Relaxed structures: Ba2TiSnO6

Biaxial strain was applied to Ba2TiSnO6 in the (001) plane. Positive strain is tensile. The atoms and the rest of the lattice relaxed, so that the only stress is the imposed one.

Ba2TiSnO6 (P4mm), relaxed in PBE (GPAW):
{"group": "P4mm", "cell": {"a": 5.773, "c": 4.198}, "sites": [["Ba", "2c", 0, 0.5, 0.0039], ["O", "1a", 0, 0, 0.9923], ["O", "1b", 0.5, 0.5, 0.9655], ["O", "4d", 0.2564, 0.2564, 0.4872], ["Sn", "1a", 0, 0, 0.4943], ["Ti", "1b", 0.5, 0.5, 0.5334]]}

Ba2TiSnO6 (P4mm), -1% biaxial strain in the (001) plane, relaxed in PBE (GPAW):
{"group": "P4mm", "cell": {"a": 5.715, "c": 4.238}, "sites": [["Ba", "2c", 0, 0.5, 0.005], ["O", "1a", 0, 0, 0.992], ["O", "1b", 0.5, 0.5, 0.9637], ["O", "4d", 0.2564, 0.2564, 0.4865], ["Sn", "1a", 0, 0, 0.4949], ["Ti", "1b", 0.5, 0.5, 0.5357]]}

Ba2TiSnO6 (P4mm), -0.5% biaxial strain in the (001) plane, relaxed in PBE (GPAW):
{"group": "P4mm", "cell": {"a": 5.744, "c": 4.218}, "sites": [["Ba", "2c", 0, 0.5, 0.0044], ["O", "1a", 0, 0, 0.9922], ["O", "1b", 0.5, 0.5, 0.9646], ["O", "4d", 0.2564, 0.2564, 0.4869], ["Sn", "1a", 0, 0, 0.4946], ["Ti", "1b", 0.5, 0.5, 0.5345]]}

Ba2TiSnO6 (P4mm), +0.5% biaxial strain in the (001) plane, relaxed in PBE (GPAW):
{"group": "P4mm", "cell": {"a": 5.802, "c": 4.179}, "sites": [["Ba", "2c", 0, 0.5, 0.0034], ["O", "1a", 0, 0, 0.9924], ["O", "1b", 0.5, 0.5, 0.9663], ["O", "4d", 0.2564, 0.2564, 0.4876], ["Sn", "1a", 0, 0, 0.4941], ["Ti", "1b", 0.5, 0.5, 0.5323]]}

Ba2TiSnO6 (P4mm), +1% biaxial strain in the (001) plane, relaxed in PBE (GPAW):
{"group": "P4mm", "cell": {"a": 5.831, "c": 4.162}, "sites": [["Ba", "2c", 0, 0.5, 0.003], ["O", "1a", 0, 0, 0.9925], ["O", "1b", 0.5, 0.5, 0.9671], ["O", "4d", 0.2564, 0.2564, 0.4878], ["Sn", "1a", 0, 0, 0.4939], ["Ti", "1b", 0.5, 0.5, 0.5313]]}

Ba2TiSnO6 (P4mm), +1% biaxial strain in the (001) plane, other dimensions held, relaxed in PBE (GPAW):
{"group": "P4mm", "cell": {"a": 5.831, "c": 4.198}, "sites": [["Ba", "2c", 0, 0.5, 0.0043], ["O", "1a", 0, 0, 0.9925], ["O", "1b", 0.5, 0.5, 0.9641], ["O", "4d", 0.2564, 0.2564, 0.4873], ["Sn", "1a", 0, 0, 0.4943], ["Ti", "1b", 0.5, 0.5, 0.5335]]}
